Computed properties of In6AlAs4Sb3 (R3m)

The starting structure is that of InAs (F-43m), with 1/7 of the In replaced by Al and 3/7 of the As replaced by Sb in one ordered arrangement.

Structure relaxed by PBE in the program VASP. Relaxed separately: the machine-learned potential PET-OMat-S and SCAN (VASP).

Computing times, on virtual CPUs of a shared server
Method | k-points | Work | Runs | Total CPU time
PBE (VASP) | 6×6×6 | 6 cells of 14 atoms, relaxed | 22 | 4.8 h
SCAN (VASP) | 6×6×6 | 2 cells of 14 atoms, relaxed | 14 | 20 h
PET-OMat-S | n/a | 6 cells of 14 atoms, relaxed, some with phonons and elastic constants | 144 | 0.9 min
This crystal was computed as one of a series. A total includes any relaxation, mostly from another method's geometry, and further runs for band edges, spin states, other properties or references, whose cells and meshes can differ.

The crystal is trigonal (R3m). Its primitive cell in extended XYZ format, in Å:
14
Lattice="-2.2367 3.874 0 -2.2367 -3.874 0 2.2367 -1.2913 25.5651" pbc="T T T"
Al -2.237 1.291 10.114
As 0 0 21.76
As 0 -2.583 18.232
As -2.237 -1.291 14.702
As -2.237 -1.291 3.665
In 0 0 24.43
In 0 -2.583 20.915
In -2.237 -1.291 17.387
In 0 0 13.853
In -2.237 -1.291 6.337
In 0 0 2.822
Sb -2.237 -1.291 25.52
Sb 0 0 10.97
Sb -2.237 1.291 7.423

Al has 4 Sb at 2.69 to 2.72 Å.

At 0 K, PET-OMat-S finds no imaginary vibration in a supercell of 56 atoms.

Property | Method and value
Formation energy (eV/atom) | PBE gives −0.176, PET-OMat-S gives −0.170
Volume per atom (Å³) | PBE gives 31.65, PET-OMat-S gives 31.66, SCAN gives 30.21
Bulk modulus (GPa) | PET-OMat-S gives 43

It has no band gap in PBE.